Relaxed structures: Y2PdAuAl4

Films of Y2PdAuAl4 with (010) faces were cut to different thicknesses. Each has the bulk's composition, and bare surfaces. Indices refer to the conventional cell of the ordered crystal (Amm2). The in-plane lattice was held at the bulk's, and all atoms relaxed.

Y2PdAuAl4 (Amm2), relaxed in PBEsol:
{"group": "Amm2", "cell": {"a": 6.776, "b": 4.344, "c": 10.184}, "sites": [["Al", "4c", 0.1942, 0, 0.7094], ["Al", "4c", 0.2982, 0, 0.4388], ["Au", "2b", 0.5, 0, 0.8667], ["Pd", "2a", 0, 0, 0.282], ["Y", "2a", 0, 0, 0.9991], ["Y", "2b", 0.5, 0, 0.1525]]}

Y2PdAuAl4 (Amm2), relaxed in r2SCAN+rVV10:
{"group": "Amm2", "cell": {"a": 6.806, "b": 4.354, "c": 10.231}, "sites": [["Al", "4c", 0.1936, 0, 0.7104], ["Al", "4c", 0.2991, 0, 0.4377], ["Au", "2b", 0.5, 0, 0.8662], ["Pd", "2a", 0, 0, 0.2826], ["Y", "2a", 0, 0, 0.9998], ["Y", "2b", 0.5, 0, 0.1518]]}

The (010) surface of Y2PdAuAl4 (Amm2), 4.3 Å film, relaxed in r2SCAN:
16
Lattice="10.2624 0 0 0 6.8303 0 0 0 15.172" pbc="T T F"
Au 6.549 3.415 6.402
Pd 2.157 0 6.528
Al 8.1 1.319 6.54
Al 0.648 2.083 6.504
Al 0.648 4.747 6.504
Al 8.1 5.511 6.54
Y 5.167 0 6.626
Y 3.559 3.415 6.566
Y 0.036 0 8.546
Pd 7.288 0 8.644
Al 2.968 1.319 8.632
Y 8.69 3.415 8.606
Al 2.968 5.511 8.632
Al 5.779 2.083 8.668
Al 5.779 4.747 8.668
Au 1.418 3.415 8.77

The (010) surface of Y2PdAuAl4 (Amm2), 4.3 Å film, relaxed in PBEsol:
16
Lattice="10.1848 0 0 0 6.7762 0 0 0 15.172" pbc="T T F"
Au 6.475 3.388 6.412
Pd 2.164 0 6.549
Al 8.044 1.319 6.515
Al 0.643 2.057 6.48
Al 0.643 4.719 6.48
Al 8.044 5.458 6.515
Y 5.126 0 6.64
Y 3.524 3.388 6.585
Y 0.033 0 8.532
Pd 7.257 0 8.623
Y 8.617 3.388 8.587
Al 2.951 1.319 8.657
Al 5.735 2.057 8.691
Al 5.735 4.719 8.691
Al 2.951 5.458 8.657
Au 1.382 3.388 8.76

The (010) surface of Y2PdAuAl4 (Amm2), 4.3 Å film, relaxed in r2SCAN+rVV10:
16
Lattice="10.2273 0 0 0 6.807 0 0 0 15.172" pbc="T T F"
Au 6.519 3.403 6.408
Pd 2.161 0 6.529
Al 8.073 1.318 6.534
Al 0.645 2.072 6.496
Al 0.645 4.735 6.496
Al 8.073 5.489 6.534
Y 5.149 0 6.615
Y 3.542 3.403 6.554
Y 0.035 0 8.557
Pd 7.274 0 8.643
Al 2.959 1.318 8.638
Y 8.656 3.403 8.618
Al 2.959 5.489 8.638
Al 5.759 2.072 8.676
Al 5.759 4.735 8.676
Au 1.405 3.403 8.764

The (010) surface of Y2PdAuAl4 (Amm2), 6.5 Å film, relaxed in r2SCAN:
24
Lattice="10.2624 0 0 0 6.8303 0 0 0 17.3439" pbc="T T F"
Al 0.639 2.05 6.414
Y 3.477 3.415 6.435
Al 0.639 4.78 6.414
Y 5.164 0 6.482
Al 8.069 1.352 6.513
Al 8.069 5.478 6.513
Au 6.47 3.415 6.562
Pd 2.229 0 6.661
Pd 7.298 0 8.672
Y 10.254 0 8.672
Al 3.068 1.335 8.672
Al 5.769 2.051 8.672
Au 1.485 3.415 8.672
Y 8.82 3.415 8.672
Al 5.769 4.78 8.672
Al 3.068 5.496 8.672
Pd 2.229 0 10.683
Al 8.069 1.352 10.831
Au 6.47 3.415 10.782
Al 8.069 5.478 10.831
Y 5.164 0 10.862
Al 0.639 2.05 10.93
Y 3.477 3.415 10.908
Al 0.639 4.78 10.93

The (010) surface of Y2PdAuAl4 (Amm2), 6.5 Å film, relaxed in PBEsol:
24
Lattice="10.1848 0 0 0 6.7762 0 0 0 17.3439" pbc="T T F"
Al 0.629 2.023 6.42
Y 3.449 3.388 6.446
Al 0.629 4.753 6.42
Y 5.123 0 6.492
Al 8.019 1.347 6.517
Al 8.019 5.43 6.517
Au 6.409 3.388 6.563
Pd 2.223 0 6.663
Y 0.004 0 8.672
Pd 7.255 0 8.672
Al 3.051 1.33 8.672
Al 5.716 2.026 8.672
Au 1.457 3.388 8.672
Y 8.737 3.388 8.672
Al 5.716 4.75 8.672
Al 3.051 5.446 8.672
Pd 2.223 0 10.681
Al 8.019 1.347 10.827
Au 6.409 3.388 10.781
Al 8.019 5.43 10.827
Y 5.123 0 10.852
Al 0.629 2.023 10.924
Y 3.449 3.388 10.898
Al 0.629 4.753 10.924

The (010) surface of Y2PdAuAl4 (Amm2), 6.5 Å film, relaxed in r2SCAN+rVV10:
24
Lattice="10.2273 0 0 0 6.807 0 0 0 17.3439" pbc="T T F"
Al 0.632 2.041 6.41
Y 3.462 3.403 6.431
Al 0.632 4.766 6.41
Y 5.148 0 6.475
Al 8.045 1.348 6.509
Al 8.045 5.458 6.509
Au 6.442 3.403 6.566
Pd 2.226 0 6.663
Pd 7.28 0 8.672
Y 10.224 0 8.672
Al 3.061 1.333 8.672
Al 5.748 2.04 8.672
Au 1.475 3.403 8.672
Y 8.784 3.403 8.672
Al 5.748 4.767 8.672
Al 3.061 5.474 8.672
Pd 2.226 0 10.681
Al 8.045 1.348 10.835
Au 6.442 3.403 10.778
Al 8.045 5.458 10.835
Y 5.148 0 10.869
Al 0.632 2.041 10.934
Y 3.462 3.403 10.913
Al 0.632 4.766 10.934

The (010) surface of Y2PdAuAl4 (Amm2), 8.7 Å film, relaxed in r2SCAN:
32
Lattice="10.2624 0 0 0 6.8303 0 0 0 19.5159" pbc="T T F"
Al 0.651 2.073 6.39
Al 0.651 4.758 6.39
Y 5.17 0 6.475
Al 8.034 1.333 6.502
Y 3.452 3.415 6.489
Au 6.444 3.415 6.532
Al 8.034 5.497 6.502
Pd 2.24 0 6.633
Y 0.005 0 8.555
Al 5.773 2.018 8.648
Y 8.784 3.415 8.597
Al 5.773 4.812 8.648
Al 3.026 1.328 8.678
Al 3.026 5.502 8.678
Pd 7.352 0 8.759
Au 1.436 3.415 8.774
Au 6.568 3.415 10.742
Pd 2.221 0 10.757
Al 8.158 1.328 10.838
Al 8.158 5.502 10.838
Al 0.642 2.018 10.868
Y 3.653 3.415 10.918
Al 0.642 4.812 10.868
Y 5.136 0 10.96
Pd 7.372 0 12.883
Y 0.039 0 13.041
Al 2.903 1.333 13.014
Au 1.313 3.415 12.983
Y 8.583 3.415 13.027
Al 2.903 5.497 13.014
Al 5.782 2.073 13.126
Al 5.782 4.758 13.126

The (010) surface of Y2PdAuAl4 (Amm2), 8.7 Å film, relaxed in PBEsol:
32
Lattice="10.1848 0 0 0 6.7762 0 0 0 19.5159" pbc="T T F"
Al 0.644 2.048 6.397
Al 0.644 4.728 6.397
Y 5.126 0 6.488
Al 7.99 1.327 6.505
Y 3.429 3.388 6.506
Au 6.39 3.388 6.54
Al 7.99 5.449 6.505
Pd 2.237 0 6.647
Y 0.015 0 8.557
Y 8.699 3.388 8.597
Al 3.01 1.325 8.694
Al 5.714 1.996 8.66
Al 5.714 4.78 8.66
Al 3.01 5.451 8.694
Pd 7.302 0 8.75
Au 1.41 3.388 8.765
Pd 2.21 0 10.765
Al 8.102 1.325 10.822
Au 6.503 3.388 10.751
Al 8.102 5.451 10.822
Al 0.622 1.996 10.856
Y 3.607 3.388 10.919
Al 0.622 4.78 10.856
Y 5.107 0 10.958
Pd 7.329 0 12.869
Y 0.034 0 13.028
Al 2.897 1.327 13.011
Au 1.297 3.388 12.976
Y 8.522 3.388 13.01
Al 2.897 5.449 13.011
Al 5.736 2.048 13.119
Al 5.736 4.728 13.119

The (010) surface of Y2PdAuAl4 (Amm2), 8.7 Å film, relaxed in r2SCAN+rVV10:
32
Lattice="10.2273 0 0 0 6.807 0 0 0 19.5159" pbc="T T F"
Al 0.644 2.063 6.386
Al 0.644 4.744 6.386
Y 5.152 0 6.47
Al 8.012 1.331 6.499
Y 3.439 3.403 6.484
Au 6.417 3.403 6.539
Al 8.012 5.476 6.499
Pd 2.238 0 6.637
Y 0.01 0 8.559
Y 8.748 3.403 8.601
Al 3.019 1.326 8.682
Al 5.751 2.01 8.652
Al 5.751 4.797 8.652
Al 3.019 5.481 8.682
Pd 7.332 0 8.757
Au 1.427 3.403 8.769
Au 6.54 3.403 10.747
Pd 2.218 0 10.759
Al 8.133 1.326 10.834
Al 8.133 5.481 10.834
Al 0.637 2.01 10.864
Y 3.635 3.403 10.915
Al 0.637 4.797 10.864
Y 5.124 0 10.957
Pd 7.351 0 12.879
Y 0.038 0 13.046
Al 2.898 1.331 13.016
Au 1.304 3.403 12.977
Y 8.552 3.403 13.032
Al 2.898 5.476 13.016
Al 5.757 2.063 13.13
Al 5.757 4.744 13.13

The (010) surface of Y2PdAuAl4 (Amm2), 10.9 Å film, relaxed in r2SCAN:
40
Lattice="10.2624 0 0 0 6.8303 0 0 0 21.6879" pbc="T T F"
Al 0.646 2.072 6.392
Al 0.646 4.759 6.392
Y 5.166 0 6.472
Al 8.025 1.348 6.502
Y 3.466 3.415 6.458
Au 6.441 3.415 6.521
Al 8.025 5.483 6.502
Pd 2.225 0 6.62
Y 0.004 0 8.57
Al 5.785 2.041 8.645
Y 8.771 3.415 8.647
Al 5.785 4.789 8.645
Pd 7.349 0 8.737
Al 3.009 1.326 8.668
Au 1.425 3.415 8.728
Al 3.009 5.505 8.668
Pd 2.244 0 10.844
Y 5.144 0 10.844
Al 8.136 1.326 10.844
Al 0.638 2.021 10.844
Y 3.608 3.415 10.844
Au 6.529 3.415 10.844
Al 0.638 4.809 10.844
Al 8.136 5.504 10.844
Pd 7.349 0 12.95
Al 3.009 1.326 13.02
Al 5.785 2.041 13.043
Au 1.425 3.415 12.96
Y 8.771 3.415 13.04
Al 5.785 4.789 13.043
Al 3.009 5.505 13.02
Y 0.004 0 13.118
Pd 2.225 0 15.068
Y 5.166 0 15.216
Al 8.025 1.348 15.185
Y 3.466 3.415 15.23
Au 6.441 3.415 15.166
Al 8.025 5.483 15.185
Al 0.646 2.072 15.296
Al 0.646 4.759 15.296

The (010) surface of Y2PdAuAl4 (Amm2), 10.9 Å film, relaxed in PBEsol:
40
Lattice="10.1848 0 0 0 6.7762 0 0 0 21.6879" pbc="T T F"
Al 0.638 2.045 6.406
Al 0.638 4.731 6.406
Y 5.128 0 6.492
Al 7.983 1.34 6.514
Y 3.44 3.388 6.483
Au 6.388 3.388 6.536
Al 7.983 5.437 6.514
Pd 2.223 0 6.637
Y 0.013 0 8.579
Pd 7.301 0 8.741
Al 2.994 1.322 8.684
Al 5.724 2.017 8.66
Au 1.398 3.388 8.73
Y 8.687 3.388 8.653
Al 5.724 4.759 8.66
Al 2.994 5.454 8.684
Pd 2.232 0 10.844
Y 5.115 0 10.844
Al 8.085 1.321 10.844
Al 0.62 1.997 10.844
Y 3.567 3.388 10.844
Au 6.473 3.388 10.844
Al 0.62 4.779 10.844
Al 8.085 5.455 10.844
Pd 7.301 0 12.947
Al 2.994 1.322 13.003
Al 5.724 2.017 13.028
Au 1.398 3.388 12.958
Y 8.687 3.388 13.035
Al 5.724 4.759 13.028
Al 2.994 5.454 13.003
Y 0.013 0 13.109
Pd 2.223 0 15.051
Y 5.128 0 15.196
Al 7.983 1.34 15.174
Y 3.44 3.388 15.205
Au 6.388 3.388 15.152
Al 7.983 5.437 15.174
Al 0.638 2.045 15.282
Al 0.638 4.731 15.282

The (010) surface of Y2PdAuAl4 (Amm2), 10.9 Å film, relaxed in r2SCAN+rVV10:
40
Lattice="10.2273 0 0 0 6.807 0 0 0 21.6879" pbc="T T F"
Al 0.638 2.062 6.391
Al 0.638 4.745 6.391
Y 5.149 0 6.469
Al 8.003 1.344 6.502
Y 3.451 3.403 6.457
Au 6.415 3.403 6.529
Al 8.003 5.463 6.502
Pd 2.222 0 6.626
Y 0.009 0 8.575
Al 5.762 2.032 8.649
Al 5.762 4.775 8.649
Pd 7.33 0 8.739
Al 3.003 1.324 8.672
Au 1.415 3.403 8.727
Y 8.735 3.403 8.651
Al 3.003 5.483 8.672
Pd 2.24 0 10.844
Y 5.131 0 10.844
Al 8.112 1.323 10.844
Al 0.633 2.014 10.844
Y 3.591 3.403 10.844
Au 6.504 3.403 10.844
Al 0.633 4.793 10.844
Al 8.112 5.484 10.844
Pd 7.33 0 12.949
Al 3.003 1.324 13.016
Al 5.762 2.032 13.039
Au 1.415 3.403 12.96
Y 8.735 3.403 13.037
Al 5.762 4.775 13.039
Al 3.003 5.483 13.016
Y 0.009 0 13.113
Pd 2.222 0 15.062
Y 5.149 0 15.219
Al 8.003 1.344 15.186
Y 3.451 3.403 15.231
Au 6.415 3.403 15.159
Al 8.003 5.463 15.186
Al 0.638 2.062 15.297
Al 0.638 4.745 15.297
